Relaxed structures from a DFT study of Ru on Cd's site in CdS (F-43m)

They can include metastable forms and reference structures, such as a clean host or a free molecule. Learned potentials proposed many of the starting structures, and made any amorphous part.

A periodic cell (Cd26RuS27, atomic moments summing to 1.6 μB), relaxed in r2SCAN:
54
Lattice="-8.8163 0 8.8163 0 8.8163 8.8163 -8.8163 8.8163 0" pbc="T T T"
Cd -5.912 5.885 0.025
Ru -8.81 8.812 0.006
Cd -8.781 5.875 2.917
Cd -2.954 5.889 2.944
S -4.407 4.388 4.409
S -7.335 7.345 4.4
S -10.269 10.268 4.386
Cd -8.838 2.956 5.892
Cd -11.769 5.913 5.867
Cd -5.863 5.89 5.871
Cd -0.038 5.876 5.899
Cd -8.808 8.815 5.872
Cd -11.78 11.706 5.86
S -7.342 4.418 7.345
S -4.388 7.349 7.34
S -10.288 7.353 7.348
S -7.335 10.277 7.34
S -10.301 13.165 7.335
S -13.257 10.266 7.365
Cd -11.727 2.949 8.789
Cd -5.903 2.95 8.842
Cd -8.816 5.891 8.815
Cd -2.905 5.885 8.79
Cd -11.766 8.816 8.823
Cd -5.866 8.818 8.808
Cd -8.817 11.736 8.815
S -10.104 16.201 10.125
S -16.256 10.222 10.211
S -10.287 4.419 10.289
S -13.243 7.349 10.294
S -7.343 7.355 10.286
S -10.296 10.277 10.294
S -4.373 10.267 10.269
S -13.216 13.25 10.282
S -7.331 13.166 10.299
Cd -8.797 2.958 11.743
Cd -14.721 8.86 11.734
Cd -11.673 17.605 11.679
Cd -5.865 5.914 11.764
Cd -8.825 8.817 11.759
Cd -5.854 11.708 11.771
Cd -11.758 11.772 11.754
S -10.296 7.346 13.233
S -13.222 10.296 13.227
S -7.362 10.27 13.249
S -10.289 13.25 13.217
S -16.159 13.251 13.235
S -13.224 16.228 13.225
Cd -11.724 8.861 14.718
Cd -14.69 11.772 14.695
Cd -14.777 17.606 14.769
S -10.185 10.216 16.246
S -13.23 13.25 16.168
S -16.343 16.201 16.324

A periodic cell (Cd26RuS27, atomic moments summing to 3.4 μB), relaxed in r2SCAN:
54
Lattice="-8.8163 0 8.8163 0 8.8163 8.8163 -8.8163 8.8163 0" pbc="T T T"
Cd -2.919 0.004 2.925
Cd -5.875 2.934 2.941
Cd -2.944 5.886 2.942
S -4.407 4.401 4.409
S -7.347 7.342 4.404
S -10.274 10.283 4.406
Cd -8.827 2.933 5.896
Cd -2.942 2.933 5.873
Cd -11.759 5.894 5.874
Cd -5.873 5.886 5.873
Cd -8.812 8.82 5.877
S -7.349 4.411 7.345
S -10.287 7.349 7.347
S -4.401 7.345 7.347
S -7.341 10.282 7.345
S -10.281 13.211 7.343
S -13.231 10.281 7.351
Cd -11.735 2.936 8.809
Cd -5.896 2.938 8.823
Cd -8.817 5.892 8.816
Cd -2.929 5.882 8.813
Cd -11.76 8.821 8.818
Cd -5.873 8.822 8.814
Cd -8.817 11.751 8.816
Cd -5.886 14.698 8.819
Ru -8.812 17.614 8.819
S -16.212 10.214 10.22
S -10.251 16.213 10.221
S -10.281 4.411 10.289
S -13.229 7.345 10.288
S -7.344 7.35 10.287
S -10.29 10.282 10.289
S -4.4 10.281 10.283
S -13.229 13.225 10.284
S -7.35 13.212 10.29
Cd -8.807 2.935 11.738
Cd -14.705 8.835 11.747
Cd -8.821 14.71 11.739
Cd -5.874 5.895 11.757
Cd -8.821 8.821 11.755
Cd -11.757 11.768 11.754
S -10.284 7.343 13.229
S -13.222 10.289 13.227
S -7.356 10.283 13.228
S -16.164 13.226 13.222
S -10.283 13.225 13.229
S -13.223 16.177 13.225
Cd -8.814 5.894 14.708
Cd -11.742 8.834 14.704
Cd -5.898 8.82 14.707
Cd -14.692 11.768 14.695
S -10.23 10.21 16.237
S -13.216 13.223 16.166
S -16.197 16.21 16.228

A periodic cell (Cd26RuS27, charge +2), relaxed in r2SCAN:
54
Lattice="-8.8163 0 8.8163 0 8.8163 8.8163 -8.8163 8.8163 0" pbc="T T T"
Cd -2.959 2.952 0.07
Cd -5.86 5.859 0.054
Cd -5.876 2.944 2.941
Cd -2.942 5.883 2.948
Cd -2.971 0.033 2.958
Cd -0.071 2.939 2.951
Cd -8.765 5.857 2.958
Cd -5.852 8.751 2.964
S -4.411 4.406 4.406
S -7.36 7.351 4.419
S -10.287 10.256 4.415
Cd -5.859 0.033 5.847
Cd -2.95 2.941 5.865
Cd -8.745 2.953 5.855
Cd -5.87 5.883 5.873
Cd -0.057 5.852 5.855
Cd -8.827 8.813 5.91
Cd -2.95 8.758 5.865
Cd -5.894 11.735 5.889
S -10.293 7.327 7.338
S -13.217 10.257 7.345
S -7.354 10.274 7.346
S -7.353 4.414 7.355
S -4.418 7.356 7.359
S -10.28 13.203 7.352
Cd -5.866 2.937 8.745
Cd -8.822 5.907 8.812
Cd -2.961 5.853 8.757
Cd -11.721 8.813 8.805
Cd -5.918 8.815 8.819
Cd -8.818 11.729 8.814
Ru -8.813 17.585 8.819
S -16.347 10.094 10.098
S -10.13 16.314 10.124
S -10.278 4.414 10.28
S -7.346 7.328 10.287
S -13.211 7.351 10.273
S -10.285 10.275 10.279
S -4.422 10.262 10.279
S -13.228 13.199 10.272
S -7.358 13.208 10.275
Cd -5.897 5.858 11.736
Cd -8.814 8.815 11.715
Cd -11.745 11.735 11.737
S -10.271 7.356 13.217
S -13.221 10.284 13.228
S -7.354 10.261 13.211
S -16.175 13.198 13.222
S -10.282 13.202 13.222
S -13.231 16.135 13.218
Cd -11.748 14.678 14.701
S -13.227 13.204 16.169
S -16.323 16.314 16.322
S -10.091 10.104 16.359

A periodic cell (Cd26RuS27, charge +4, atomic moments summing to 1.5 μB), relaxed in r2SCAN:
54
Lattice="-8.8163 0 8.8163 0 8.8163 8.8163 -8.8163 8.8163 0" pbc="T T T"
Cd -3.053 3.051 0.131
Cd -5.82 5.822 0.103
Cd -5.872 2.943 2.945
Cd -2.947 5.872 2.948
Cd -3.01 0.097 3.014
Cd -0.122 3.042 3.041
Cd -8.712 5.815 3.004
Cd -5.783 8.7 3.035
S -4.407 4.395 4.41
S -7.361 7.36 4.432
S -10.265 10.258 4.43
Cd -5.799 0.097 5.801
Cd -8.686 3.046 5.769
Cd -0.101 5.819 5.815
Cd -3.052 8.691 5.764
Cd -2.943 2.944 5.874
Cd -11.736 5.902 5.897
Cd -5.868 5.871 5.87
Cd -8.813 8.817 5.935
Cd -5.909 11.748 5.904
S -10.286 7.344 7.346
S -7.347 10.283 7.348
S -7.366 4.426 7.37
S -4.429 7.362 7.364
S -13.202 10.256 7.367
S -10.267 13.2 7.365
Cd -5.779 3.035 8.697
Cd -2.999 5.819 8.716
Cd -8.816 5.941 8.816
Cd -11.696 8.816 8.819
Cd -5.937 8.818 8.813
Cd -8.815 11.708 8.816
Ru -8.808 17.6 8.824
S -16.378 10.082 10.066
S -10.101 16.345 10.099
S -10.264 4.427 10.266
S -7.344 7.344 10.287
S -13.201 7.361 10.272
S -10.283 10.283 10.284
S -4.428 10.256 10.27
S -13.216 13.23 10.298
S -7.361 13.197 10.271
Cd -5.895 5.903 11.734
Cd -8.818 8.818 11.695
Cd -11.728 11.745 11.724
S -10.268 7.363 13.203
S -13.229 10.326 13.221
S -7.363 10.255 13.205
S -16.148 13.234 13.232
S -10.302 13.23 13.217
S -13.221 16.149 13.223
S -13.237 13.235 16.148
S -10.054 10.07 16.399
S -16.344 16.345 16.351

A periodic cell (Cd26RuS27, charge -2, atomic moments summing to 1.9 μB), relaxed in r2SCAN:
54
Lattice="-8.8163 0 8.8163 0 8.8163 8.8163 -8.8163 8.8163 0" pbc="T T T"
S -4.407 4.404 4.409
S -7.342 7.337 4.397
S -10.287 10.28 4.403
Cd -2.936 2.941 5.878
Cd -5.883 5.884 5.881
Cd -8.809 8.818 5.859
S -7.344 4.391 7.345
S -4.396 7.336 7.344
S -13.227 10.281 7.343
S -7.343 10.277 7.346
S -10.284 13.219 7.348
S -10.28 7.347 7.351
Ru -8.816 0.039 8.816
Cd -8.818 5.864 8.816
Cd -11.774 8.817 8.822
Cd -5.856 8.818 8.811
Cd -8.815 11.758 8.817
Cd -14.723 11.72 8.855
Cd -11.709 14.736 8.853
S -16.243 10.203 10.203
S -10.188 16.252 10.188
S -10.287 4.391 10.29
S -13.234 7.337 10.291
S -7.351 7.347 10.282
S -10.287 10.278 10.289
S -4.4 10.28 10.292
S -13.223 13.228 10.274
S -7.346 13.219 10.289
Cd -14.723 8.867 11.724
Cd -17.59 11.72 11.725
Cd -8.855 14.737 11.71
Cd -11.708 17.591 11.71
Cd -11.749 5.884 11.751
Cd -5.875 5.883 11.756
Cd -8.822 8.818 11.775
Cd -11.761 11.771 11.762
Cd -5.881 11.755 11.754
S -10.288 7.337 13.239
S -13.225 10.291 13.225
S -7.342 10.279 13.234
S -16.173 13.23 13.226
S -10.276 13.229 13.224
S -13.224 16.175 13.224
Cd -11.726 8.869 14.724
Cd -8.861 11.72 14.723
Cd -14.689 11.772 14.688
Cd -17.594 14.738 14.74
Cd -11.758 14.699 14.69
Cd -14.739 17.59 14.741
S -10.205 10.203 16.248
S -13.224 13.229 16.174
S -16.258 16.251 16.264
Cd -11.727 11.723 17.591
Cd -14.737 14.734 17.598

A periodic cell (Cd26RuS27, charge -1, atomic moments summing to 2.5 μB), relaxed in r2SCAN:
54
Lattice="-8.8163 0 8.8163 0 8.8163 8.8163 -8.8163 8.8163 0" pbc="T T T"
S -4.407 4.398 4.409
S -7.342 7.342 4.401
S -10.281 10.282 4.402
Cd -11.763 5.89 5.872
Cd -5.875 5.888 5.875
Cd -8.812 8.819 5.866
Cd -11.757 11.746 5.877
S -7.341 4.406 7.342
S -4.392 7.34 7.339
S -13.235 10.282 7.349
S -7.339 10.28 7.346
S -10.288 13.212 7.344
S -10.286 7.35 7.353
Cd -8.816 5.872 8.816
Cd -11.779 8.818 8.823
Cd -5.853 8.819 8.809
Cd -8.817 11.759 8.816
Cd -11.715 14.728 8.843
Ru -8.814 17.621 8.817
Cd -14.735 11.728 8.854
S -16.242 10.205 10.207
S -10.21 16.22 10.214
S -10.289 4.405 10.293
S -13.238 7.34 10.296
S -7.345 7.351 10.282
S -10.292 10.279 10.29
S -4.395 10.283 10.286
S -13.229 13.228 10.275
S -7.343 13.213 10.29
Cd -14.729 8.868 11.724
Cd -17.594 11.727 11.716
Cd -8.842 14.727 11.719
Cd -11.709 17.603 11.712
Cd -11.757 5.887 11.757
Cd -5.871 5.891 11.76
Cd -8.821 8.819 11.768
Cd -5.876 11.746 11.755
Cd -11.761 11.779 11.758
S -10.29 7.342 13.234
S -13.223 10.291 13.225
S -7.348 10.282 13.233
S -16.17 13.229 13.22
S -10.279 13.228 13.23
S -13.224 16.183 13.225
Cd -11.719 8.87 14.725
Cd -8.855 11.728 14.732
Cd -14.689 11.779 14.689
Cd -17.608 14.728 14.73
Cd -14.74 17.604 14.736
S -10.202 10.204 16.246
S -13.219 13.227 16.174
S -16.236 16.22 16.237
Cd -11.713 11.728 17.593
Cd -14.732 14.727 17.606

A periodic cell (Cd26RuS27, charge +1, atomic moments summing to 0.8 μB), relaxed in r2SCAN:
54
Lattice="-8.8163 0 8.8163 0 8.8163 8.8163 -8.8163 8.8163 0" pbc="T T T"
Cd -5.899 5.918 0.031
Cd -2.919 0.038 2.921
Cd -2.924 5.833 2.925
Cd -8.781 5.915 2.924
Cd -8.808 11.739 2.946
Cd -5.83 8.771 2.989
S -4.405 4.386 4.41
S -7.335 7.33 4.438
S -10.269 10.273 4.419
Cd -2.985 8.783 5.828
Cd -5.898 0.039 5.895
Cd -5.885 5.833 5.897
Cd -11.758 5.899 5.876
Cd -0.032 5.919 5.897
Cd -8.807 8.813 5.899
Cd -11.75 11.759 5.886
Cd -5.89 11.777 5.888
S -4.423 7.337 7.342
S -7.342 10.289 7.346
S -7.367 4.357 7.367
S -10.282 7.335 7.351
S -13.218 10.271 7.364
S -10.273 13.226 7.359
Ru -8.816 0.089 8.817
Cd -8.817 5.881 8.815
Cd -2.914 5.92 8.789
Cd -11.736 8.812 8.825
Cd -5.896 8.814 8.808
Cd -14.693 11.734 8.826
Cd -8.814 11.743 8.818
Cd -2.946 11.74 8.801
S -10.105 16.34 10.121
S -16.222 10.085 10.233
S -10.265 4.356 10.265
S -13.2 7.331 10.295
S -7.349 7.336 10.281
S -10.288 10.288 10.289
S -4.411 10.273 10.27
S -13.215 13.247 10.27
S -7.353 13.224 10.279
Cd -8.823 8.814 11.733
Cd -11.747 11.777 11.74
Cd -5.878 11.757 11.75
Cd -5.879 5.897 11.753
S -10.293 7.336 13.203
S -13.226 10.322 13.222
S -7.361 10.274 13.217
S -16.175 13.248 13.235
S -10.28 13.248 13.211
S -13.226 16.195 13.224
Cd -8.829 11.743 14.681
S -10.23 10.106 16.214
S -13.238 13.248 16.173
S -16.333 16.341 16.34

A periodic cell (Cd26RuS27, charge +3, atomic moments summing to 0.8 μB), relaxed in r2SCAN:
54
Lattice="-8.8163 0 8.8163 0 8.8163 8.8163 -8.8163 8.8163 0" pbc="T T T"
Cd -2.994 2.987 0.094
Cd -5.843 5.83 0.075
Cd -5.877 2.942 2.943
Cd -2.948 5.872 2.942
Cd -2.986 0.058 2.981
Cd -0.098 2.989 2.997
Cd -8.738 5.828 2.982
Cd -5.828 8.719 2.991
S -4.41 4.397 4.407
S -7.364 7.348 4.427
S -10.276 10.254 4.421
Cd -5.839 0.058 5.828
Cd -8.719 2.998 5.811
Cd -0.08 5.824 5.827
Cd -2.988 8.718 5.825
Cd -2.943 2.941 5.868
Cd -11.75 5.88 5.888
Cd -5.87 5.871 5.873
Cd -8.822 8.81 5.923
Cd -5.895 11.729 5.896
S -10.294 7.33 7.34
S -7.35 10.271 7.347
S -7.363 4.416 7.361
S -4.423 7.351 7.367
S -13.214 10.255 7.352
S -10.272 13.196 7.357
Cd -5.832 2.978 8.724
Cd -2.98 5.827 8.74
Cd -8.82 5.923 8.813
Cd -11.713 8.812 8.807
Cd -5.926 8.813 8.818
Cd -8.818 11.709 8.813
Ru -8.812 17.587 8.821
S -16.359 10.077 10.08
S -10.127 16.331 10.107
S -10.271 4.417 10.271
S -7.345 7.332 10.286
S -13.211 7.351 10.265
S -10.286 10.272 10.279
S -4.423 10.256 10.276
S -13.226 13.205 10.285
S -7.363 13.196 10.273
Cd -5.896 5.876 11.732
Cd -8.816 8.812 11.703
Cd -11.741 11.729 11.732
S -10.268 7.35 13.205
S -13.224 10.288 13.225
S -7.362 10.257 13.207
S -16.155 13.207 13.225
S -10.298 13.211 13.218
S -13.23 16.143 13.219
S -13.228 13.209 16.159
S -16.329 16.33 16.338
S -10.084 10.069 16.377

A periodic cell (Cd26RuS27, charge +3, atomic moments summing to 2.4 μB), relaxed in r2SCAN:
54
Lattice="-8.8163 0 8.8163 0 8.8163 8.8163 -8.8163 8.8163 0" pbc="T T T"
Cd -3.014 2.986 0.056
Cd -5.837 5.851 0.079
Cd -2.935 5.835 2.934
Cd -3.002 0.084 2.996
Cd -0.067 2.985 3.011
Cd -8.738 5.85 2.981
Cd -5.795 8.723 3.024
S -4.406 4.373 4.41
S -7.347 7.334 4.437
S -10.263 10.248 4.423
Cd -5.823 0.083 5.813
Cd -8.759 2.992 5.796
Cd -0.084 5.847 5.828
Cd -3.025 8.733 5.79
Cd -5.88 5.834 5.884
Cd -11.745 5.884 5.888
Cd -8.809 8.797 5.924
Cd -5.9 11.738 5.895
Cd -11.753 11.75 5.883
S -10.288 7.321 7.344
S -4.43 7.342 7.348
S -7.349 10.276 7.347
S -7.374 4.364 7.371
S -13.213 10.246 7.37
S -10.267 13.212 7.365
Cd -2.985 5.848 8.733
Ru -8.818 0.045 8.816
Cd -5.814 2.977 8.753
Cd -8.821 5.902 8.812
Cd -11.709 8.797 8.822
Cd -5.928 8.8 8.806
Cd -8.816 11.714 8.816
S -10.097 16.357 10.1
S -16.264 10.021 10.189
S -10.262 4.365 10.259
S -13.198 7.336 10.285
S -7.35 7.322 10.282
S -10.286 10.275 10.282
S -4.422 10.251 10.259
S -13.214 13.224 10.288
S -7.364 13.212 10.27
Cd -5.896 5.882 11.733
Cd -8.826 8.801 11.704
Cd -11.739 11.738 11.73
Cd -5.88 11.754 11.75
S -10.286 7.341 13.199
S -13.227 10.315 13.221
S -7.373 10.253 13.208
S -16.156 13.226 13.237
S -10.301 13.23 13.204
S -13.229 16.145 13.22
S -13.243 13.229 16.152
S -10.185 10.034 16.26
S -16.35 16.357 16.352

A periodic cell (Cd63RuS64, atomic moments summing to 3.4 μB), relaxed in r2SCAN:
128
Lattice="-11.755 0 11.755 0 11.755 11.755 -11.755 11.755 0" pbc="T T T"
Cd -5.874 2.935 2.937
Cd -5.881 8.82 2.938
S -4.405 4.403 4.407
S -7.347 7.342 4.408
S -10.291 10.287 4.399
S -13.215 13.219 4.398
Cd -5.878 5.875 5.877
Cd -14.693 8.822 5.874
Cd -8.82 8.82 5.871
Cd -2.935 8.821 5.884
Cd -11.754 11.756 5.876
Cd -14.689 14.689 5.871
S -7.349 4.403 7.349
S -10.286 7.344 7.345
S -4.407 7.342 7.347
S -13.224 10.285 7.346
S -7.347 10.283 7.344
S -16.163 13.222 7.345
S -10.283 13.221 7.346
S -13.222 16.159 7.344
Cd -5.882 2.935 8.818
Cd -14.695 5.88 8.818
Cd -8.821 5.875 8.818
Cd -17.636 8.821 8.818
Cd -11.755 8.819 8.815
Cd -5.874 8.82 8.816
Cd -14.696 11.756 8.816
Cd -8.814 11.756 8.816
Cd -11.755 14.693 8.815
Cd -5.875 14.696 8.818
Cd -14.691 17.634 8.817
Cd -8.817 17.636 8.819
S -10.294 4.401 10.29
S -13.226 7.347 10.286
S -7.346 7.343 10.284
S -16.166 10.285 10.287
S -10.284 10.283 10.286
S -4.402 10.285 10.285
S -19.11 13.223 10.289
S -13.225 13.221 10.286
S -7.342 13.22 10.287
S -16.165 16.16 10.285
S -10.284 16.158 10.286
S -13.218 19.103 10.289
Cd -14.669 2.922 11.748
Cd -8.84 2.924 11.761
Cd -17.63 5.876 11.752
Cd -11.755 5.883 11.755
Cd -5.88 5.877 11.757
Cd -14.697 8.819 11.755
Cd -8.814 8.819 11.755
Cd -17.641 11.756 11.755
Cd -11.755 11.756 11.755
Cd -5.87 11.756 11.755
Cd -14.697 14.693 11.754
Cd -8.814 14.693 11.755
Cd -11.755 17.63 11.755
Cd -14.678 20.586 11.757
Cd -8.832 20.586 11.752
Ru -11.753 23.5 11.757
S -13.215 4.401 13.221
S -16.163 7.343 13.226
S -10.284 7.347 13.225
S -19.108 10.285 13.226
S -13.225 10.283 13.225
S -7.343 10.285 13.223
S -22.095 13.153 13.152
S -16.167 13.22 13.224
S -10.284 13.221 13.225
S -4.4 13.223 13.222
S -19.114 16.151 13.22
S -13.226 16.158 13.225
S -7.345 16.16 13.226
S -16.156 19.107 13.219
S -10.292 19.104 13.221
S -13.174 22.1 13.154
Cd -14.69 5.875 14.692
Cd -8.815 5.881 14.693
Cd -11.756 8.819 14.694
Cd -5.874 8.821 14.692
Cd -20.592 11.766 14.675
Cd -14.696 11.756 14.693
Cd -8.815 11.756 14.694
Cd -23.501 14.673 14.668
Cd -17.634 14.696 14.692
Cd -11.756 14.693 14.694
Cd -14.693 17.636 14.691
Cd -8.82 17.634 14.692
Cd -11.76 20.595 14.669
Cd -14.671 23.507 14.672
S -22.043 16.148 16.148
S -13.22 19.114 16.15
S -13.224 7.344 16.166
S -16.163 10.283 16.167
S -10.286 10.285 16.164
S -19.111 13.219 16.153
S -13.226 13.221 16.165
S -7.347 13.222 16.166
S -16.162 16.163 16.163
S -10.287 16.159 16.167
S -19.101 19.104 16.164
S -16.153 22.046 16.153
Cd -8.817 8.822 17.636
Cd -17.632 11.762 17.633
Cd -11.756 11.756 17.634
Cd -20.571 14.695 17.631
Cd -14.694 14.695 17.634
Cd -8.822 14.689 17.639
Cd -23.504 17.634 17.632
Cd -17.633 17.636 17.633
Cd -11.762 17.634 17.633
Cd -17.633 23.507 17.632
S -13.218 10.287 19.112
S -16.151 13.219 19.115
S -10.294 13.219 19.112
S -13.221 16.147 19.119
S -19.102 16.163 19.103
S -22.045 19.114 19.116
S -16.163 19.104 19.102
S -19.112 22.046 19.113
Cd -14.672 11.767 20.592
Cd -8.84 11.752 20.593
Cd -11.764 14.672 20.598
Cd -23.506 20.595 20.596
S -16.149 16.15 22.046
S -19.108 19.106 22.047
S -13.166 13.151 22.116
S -22.09 22.1 22.112

A periodic cell (Cd63RuS64, charge +2), relaxed in r2SCAN:
128
Lattice="-11.755 0 11.755 0 11.755 11.755 -11.755 11.755 0" pbc="T T T"
Cd -2.949 2.952 0.061
Cd -8.802 8.807 0.052
Cd -8.806 5.871 2.95
Cd -5.863 8.812 2.949
Cd -2.957 0.046 2.956
Cd -0.056 2.946 2.951
Cd -5.889 2.952 2.951
Cd -2.947 5.894 2.951
Cd -11.703 8.806 2.954
Cd -8.799 11.703 2.956
S -4.406 4.408 4.408
S -7.347 7.352 4.407
S -10.297 10.298 4.417
S -13.217 13.209 4.416
Cd -2.95 2.95 5.889
Cd -8.803 2.952 5.866
Cd -11.757 5.879 5.88
Cd -5.876 5.885 5.879
Cd -14.689 8.818 5.891
Cd -8.806 8.812 5.891
Cd -2.944 8.813 5.869
Cd -11.757 11.759 5.923
Cd -8.82 14.692 5.889
S -7.347 4.408 7.349
S -10.29 7.346 7.347
S -7.343 10.294 7.348
S -16.166 13.214 7.344
S -13.219 16.163 7.345
S -4.404 7.352 7.351
S -13.229 10.28 7.355
S -10.282 13.229 7.356
Cd -8.799 0.046 8.798
Cd -5.866 2.95 8.805
Cd -11.694 2.952 8.805
Cd -14.687 5.884 8.823
Cd -8.804 5.894 8.807
Cd -2.948 5.869 8.807
Cd -17.619 8.818 8.821
Cd -11.75 8.824 8.823
Cd -5.886 8.813 8.81
Cd -0.049 8.803 8.802
Cd -2.944 11.706 8.811
Cd -14.688 11.762 8.822
Cd -8.822 11.754 8.823
Cd -11.761 14.692 8.823
Cd -5.885 14.692 8.823
Cd -8.819 17.623 8.822
S -10.294 4.416 10.299
S -7.342 7.346 10.294
S -13.228 7.353 10.282
S -16.155 10.28 10.281
S -10.285 10.286 10.288
S -4.413 10.3 10.301
S -19.094 13.209 10.293
S -13.223 13.222 10.287
S -7.354 13.23 10.284
S -16.165 16.163 10.291
S -10.282 16.157 10.283
S -13.213 19.095 10.297
Cd -8.805 2.945 11.699
Cd -2.952 8.804 11.705
Cd -14.687 14.692 11.749
Cd -17.63 5.879 11.753
Cd -11.754 5.924 11.756
Cd -14.687 8.824 11.76
Cd -8.821 8.824 11.751
Cd -17.586 11.759 11.753
Cd -11.754 11.758 11.756
Cd -5.922 11.76 11.758
Cd -8.822 14.693 11.762
Cd -17.633 17.631 11.759
Cd -11.754 17.595 11.756
Ru -11.752 23.492 11.759
S -22.215 13.05 13.049
S -13.062 22.206 13.062
S -13.211 4.416 13.216
S -16.163 7.346 13.22
S -10.28 7.353 13.23
S -19.092 10.299 13.213
S -13.222 10.286 13.225
S -7.353 10.281 13.23
S -16.154 13.229 13.228
S -10.285 13.223 13.225
S -4.415 13.212 13.219
S -19.13 16.13 13.219
S -13.226 16.157 13.228
S -7.344 16.166 13.221
S -16.137 19.124 13.222
S -10.295 19.097 13.216
Cd -8.822 5.882 14.687
Cd -11.759 8.824 14.689
Cd -5.891 8.816 14.689
Cd -14.687 11.754 14.688
Cd -8.821 11.763 14.689
Cd -17.621 14.692 14.689
Cd -11.748 14.693 14.688
Cd -14.689 17.623 14.691
S -19.126 13.224 16.139
S -22.045 16.13 16.136
S -13.221 19.127 16.138
S -16.14 22.034 16.14
S -13.215 7.346 16.168
S -16.161 10.294 16.167
S -10.279 10.281 16.157
S -13.226 13.23 16.156
S -7.343 13.216 16.167
S -16.161 16.161 16.164
S -10.289 16.165 16.166
S -19.103 19.094 16.161
Cd -8.821 8.816 17.618
Cd -17.628 11.765 17.637
Cd -11.752 11.76 17.587
Cd -14.687 14.692 17.625
Cd -23.505 17.631 17.632
Cd -17.632 17.632 17.633
Cd -17.633 23.505 17.632
S -13.208 10.3 19.097
S -16.129 13.224 19.135
S -10.291 13.212 19.095
S -13.217 16.133 19.132
S -19.1 16.161 19.105
S -22.042 19.124 19.128
S -16.161 19.096 19.104
S -19.125 22.035 19.125
S -16.133 16.133 22.049
S -19.127 19.127 22.045
S -13.041 13.052 22.225
S -22.202 22.206 22.205

A periodic cell (Cd63RuS64, charge -1, atomic moments summing to 2.5 μB), relaxed in r2SCAN:
128
Lattice="-11.755 0 11.755 0 11.755 11.755 -11.755 11.755 0" pbc="T T T"
Cd -5.895 8.828 2.931
S -4.408 4.405 4.409
S -7.345 7.34 4.411
S -10.285 10.285 4.395
S -13.222 13.222 4.394
Cd -11.757 5.878 5.878
Cd -5.878 5.874 5.877
Cd -8.824 8.827 5.862
Cd -11.755 11.756 5.851
Cd -14.685 14.682 5.861
S -7.346 4.404 7.347
S -10.277 7.345 7.346
S -4.41 7.339 7.345
S -13.222 10.286 7.346
S -7.344 10.276 7.346
S -16.164 13.228 7.347
S -10.286 13.218 7.344
S -13.231 16.157 7.344
Cd -8.824 5.866 8.824
Cd -11.756 8.813 8.812
Cd -5.86 8.828 8.824
Cd -14.7 11.754 8.812
Cd -8.81 11.757 8.812
Cd -17.651 14.681 8.826
Cd -11.755 14.696 8.811
Cd -14.688 17.641 8.822
S -10.287 4.397 10.287
S -13.223 7.344 10.288
S -7.344 7.346 10.277
S -16.168 10.286 10.29
S -10.283 10.282 10.284
S -4.392 10.286 10.284
S -19.118 13.222 10.288
S -13.226 13.221 10.285
S -7.341 13.219 10.287
S -16.167 16.157 10.278
S -10.286 16.157 10.287
S -13.225 19.103 10.285
Cd -17.632 5.878 11.753
Cd -11.755 5.856 11.755
Cd -5.879 5.878 11.756
Cd -14.7 8.813 11.755
Cd -8.81 8.813 11.755
Cd -17.663 11.756 11.756
Cd -11.755 11.755 11.755
Cd -5.847 11.756 11.754
Cd -20.621 14.654 11.789
Cd -14.701 14.696 11.755
Cd -8.809 14.696 11.754
Cd -11.755 17.651 11.755
Cd -14.649 20.614 11.782
Ru -11.754 23.505 11.755
S -22.124 13.149 13.142
S -13.148 22.106 13.149
S -13.223 4.397 13.224
S -16.165 7.345 13.233
S -10.286 7.344 13.223
S -19.118 10.286 13.226
S -13.226 10.282 13.226
S -7.342 10.286 13.221
S -16.169 13.219 13.223
S -10.283 13.221 13.226
S -4.391 13.222 13.222
S -19.109 16.158 13.214
S -13.224 16.158 13.224
S -7.343 16.157 13.232
S -16.16 19.103 13.213
S -10.286 19.103 13.226
Cd -20.62 11.798 14.648
Cd -23.476 14.653 14.646
Cd -14.642 23.479 14.644
Cd -14.686 5.866 14.685
Cd -11.755 8.813 14.698
Cd -14.7 11.757 14.698
Cd -8.81 11.754 14.697
Cd -17.643 14.698 14.692
Cd -11.756 14.696 14.699
Cd -5.859 14.681 14.684
Cd -20.571 17.627 14.694
Cd -14.692 17.645 14.691
Cd -8.823 17.641 14.687
Cd -17.62 20.576 14.692
Cd -11.783 20.613 14.651
S -13.232 7.345 16.165
S -16.165 10.276 16.165
S -10.288 10.286 16.165
S -19.109 13.217 16.158
S -13.224 13.219 16.167
S -7.346 13.228 16.164
S -22.049 16.158 16.157
S -16.162 16.163 16.16
S -10.278 16.157 16.167
S -19.103 19.106 16.162
S -13.215 19.103 16.161
S -16.157 22.052 16.158
Cd -11.754 5.878 17.631
Cd -14.686 8.827 17.648
Cd -17.633 11.762 17.633
Cd -5.878 11.753 17.632
Cd -20.572 14.698 17.624
Cd -14.694 14.698 17.641
Cd -8.826 14.682 17.649
Cd -17.633 17.637 17.632
Cd -20.573 20.575 17.644
Cd -14.693 20.575 17.621
Cd -11.756 11.756 17.658
S -13.225 10.286 19.116
S -16.156 13.217 19.109
S -10.288 13.222 19.117
S -19.104 16.163 19.105
S -13.215 16.157 19.109
S -22.051 19.103 19.105
S -16.162 19.107 19.104
S -19.108 22.052 19.107
Cd -14.645 11.799 20.618
Cd -17.623 14.698 20.572
Cd -11.79 14.653 20.619
Cd -20.574 17.646 20.573
Cd -14.695 17.627 20.571
Cd -23.483 20.613 20.615
Cd -17.646 20.576 20.573
Cd -20.623 23.479 20.621
S -13.139 13.147 22.124
S -16.156 16.157 22.051
S -19.105 19.103 22.052
S -22.117 22.106 22.116
Cd -14.644 14.653 23.475
Cd -20.617 20.613 23.482
